Relaxed structures: Cu2HgSiTe4

Hydrostatic pressure was applied to Cu2HgSiTe4. The atoms and the lattice relaxed at each pressure.

Cu2HgSiTe4 (I-42m), relaxed in HSE06 (VASP):
{"group": "I-42m", "cell": {"a": 6.152, "c": 11.916}, "sites": [["Cu", "4d", 0, 0.5, 0.25], ["Hg", "2a", 0, 0, 0], ["Si", "2b", 0, 0, 0.5], ["Te", "8i", 0.2281, 0.2281, 0.6329]]}

Cu2HgSiTe4 (I-42m), at 1 GPa, relaxed in HSE06 (VASP):
{"group": "I-42m", "cell": {"a": 6.116, "c": 11.839}, "sites": [["Cu", "4d", 0, 0.5, 0.25], ["Hg", "2a", 0, 0, 0], ["Si", "2b", 0, 0, 0.5], ["Te", "8i", 0.2284, 0.2284, 0.6332]]}

Cu2HgSiTe4 (I-42m), at 1 GPa, relaxed in PBEsol (VASP):
{"group": "I-42m", "cell": {"a": 6.068, "c": 11.695}, "sites": [["Cu", "4d", 0, 0.5, 0.25], ["Hg", "2a", 0, 0, 0], ["Si", "2b", 0, 0, 0.5], ["Te", "8i", 0.2307, 0.2307, 0.6366]]}

Cu2HgSiTe4 (I-42m), at 1 GPa, relaxed in r2SCAN (VASP):
{"group": "I-42m", "cell": {"a": 6.116, "c": 11.771}, "sites": [["Cu", "4d", 0, 0.5, 0.25], ["Hg", "2a", 0, 0, 0], ["Si", "2b", 0, 0, 0.5], ["Te", "8i", 0.2291, 0.2291, 0.6354]]}

Cu2HgSiTe4 (I-42m), at 2 GPa, relaxed in HSE06 (VASP):
{"group": "I-42m", "cell": {"a": 6.081, "c": 11.769}, "sites": [["Cu", "4d", 0, 0.5, 0.25], ["Hg", "2a", 0, 0, 0], ["Si", "2b", 0, 0, 0.5], ["Te", "8i", 0.2287, 0.2287, 0.6335]]}

Cu2HgSiTe4 (I-42m), at 2 GPa, relaxed in PBEsol (VASP):
{"group": "I-42m", "cell": {"a": 6.037, "c": 11.629}, "sites": [["Cu", "4d", 0, 0.5, 0.25], ["Hg", "2a", 0, 0, 0], ["Si", "2b", 0, 0, 0.5], ["Te", "8i", 0.2309, 0.2309, 0.6367]]}

Cu2HgSiTe4 (I-42m), at 2 GPa, relaxed in r2SCAN (VASP):
{"group": "I-42m", "cell": {"a": 6.084, "c": 11.703}, "sites": [["Cu", "4d", 0, 0.5, 0.25], ["Hg", "2a", 0, 0, 0], ["Si", "2b", 0, 0, 0.5], ["Te", "8i", 0.2293, 0.2293, 0.6356]]}

Cu2HgSiTe4 (I-42m), at 3 GPa, relaxed in HSE06 (VASP):
{"group": "I-42m", "cell": {"a": 6.051, "c": 11.703}, "sites": [["Cu", "4d", 0, 0.5, 0.25], ["Hg", "2a", 0, 0, 0], ["Si", "2b", 0, 0, 0.5], ["Te", "8i", 0.2289, 0.2289, 0.6338]]}

Cu2HgSiTe4 (I-42m), at 3 GPa, relaxed in PBEsol (VASP):
{"group": "I-42m", "cell": {"a": 6.009, "c": 11.569}, "sites": [["Cu", "4d", 0, 0.5, 0.25], ["Hg", "2a", 0, 0, 0], ["Si", "2b", 0, 0, 0.5], ["Te", "8i", 0.2311, 0.2311, 0.6368]]}

Cu2HgSiTe4 (I-42m), at 3 GPa, relaxed in r2SCAN (VASP):
{"group": "I-42m", "cell": {"a": 6.054, "c": 11.641}, "sites": [["Cu", "4d", 0, 0.5, 0.25], ["Hg", "2a", 0, 0, 0], ["Si", "2b", 0, 0, 0.5], ["Te", "8i", 0.2295, 0.2295, 0.6357]]}

Cu2HgSiTe4 (I-42m), at 4 GPa, relaxed in HSE06 (VASP):
{"group": "I-42m", "cell": {"a": 6.022, "c": 11.639}, "sites": [["Cu", "4d", 0, 0.5, 0.25], ["Hg", "2a", 0, 0, 0], ["Si", "2b", 0, 0, 0.5], ["Te", "8i", 0.2291, 0.2291, 0.634]]}

Cu2HgSiTe4 (I-42m), at 4 GPa, relaxed in r2SCAN (VASP):
{"group": "I-42m", "cell": {"a": 6.026, "c": 11.582}, "sites": [["Cu", "4d", 0, 0.5, 0.25], ["Hg", "2a", 0, 0, 0], ["Si", "2b", 0, 0, 0.5], ["Te", "8i", 0.2297, 0.2297, 0.6359]]}
